Relaxed structures: InScTe3

Sheets with different numbers of (001) layers were taken from layered InScTe3, stacked as in the bulk. Indices refer to the conventional cell of the ordered crystal (Cm). On the hexagonal axes of the simpler crystal in which Sc and In aren't told apart, (001) is of the type {0001}. Each sheet stands free in vacuum, and its atoms and in-plane lattice relaxed.

A sheet of InScTe3 (Cm), 1 layer, relaxed in PBE+D3(BJ):
5
Lattice="4.1631 -0.0046 0 -2.0733 3.6101 0 0 0 19.9637" pbc="T T F"
Te 0.021 2.396 6.513
Sc 2.096 1.193 8.004
Te -2.045 3.594 9.887
In -0.023 2.422 11.925
Te 2.058 1.216 13.464

A sheet of InScTe3 (Cm), 2 layers, relaxed in PBE+D3(BJ):
10
Lattice="4.1509 0.0057 0 -2.0583 3.6046 0 0 0 29.8923" pbc="T T F"
Te 0.044 2.386 6.467
Sc 2.113 1.187 7.977
Te -2.004 3.573 9.846
In -0.025 2.426 11.925
Te 2.053 1.222 13.454
Te 4.131 0.017 16.451
Sc -0.015 2.42 17.968
Te 2.094 1.198 19.816
In 4.005 0.09 21.894
Te -0.132 2.488 23.429

A sheet of InScTe3 (Cm), 3 layers, relaxed in PBE+D3(BJ):
15
Lattice="4.1546 0.0031 0 -2.0624 3.6065 0 0 0 39.8209" pbc="T T F"
Te 0.063 2.375 6.455
Sc 2.132 1.176 7.969
Te -1.986 3.562 9.832
In -0.035 2.431 11.923
Te 2.044 1.226 13.446
Te 4.119 0.024 16.43
Sc -0.025 2.426 17.95
Te 2.063 1.215 19.795
In 4.081 0.046 21.872
Te -0.057 2.444 23.396
Te 2.021 1.24 26.383
Sc 4.079 0.047 27.901
Te -0.016 2.42 29.743
In 1.829 1.351 31.841
Te 3.9 0.151 33.371
